Relaxed structures: AgCu2I3

In AgCu2I3, every I atom was replaced by Cl or Br. Each began in the structure of AgCu2I3, and the atoms and the lattice relaxed within its symmetry.

AgCu2I3 (I-4m2), relaxed in PBEsol (Quantum ESPRESSO):
{"group": "I-4m2", "cell": {"a": 4.268, "c": 18.657}, "sites": [["Ag", "2d", 0, 0.5, 0.75], ["Cu", "4f", 0, 0.5, 0.0774], ["I", "2a", 0, 0, 0], ["I", "4e", 0, 0, 0.3452]]}
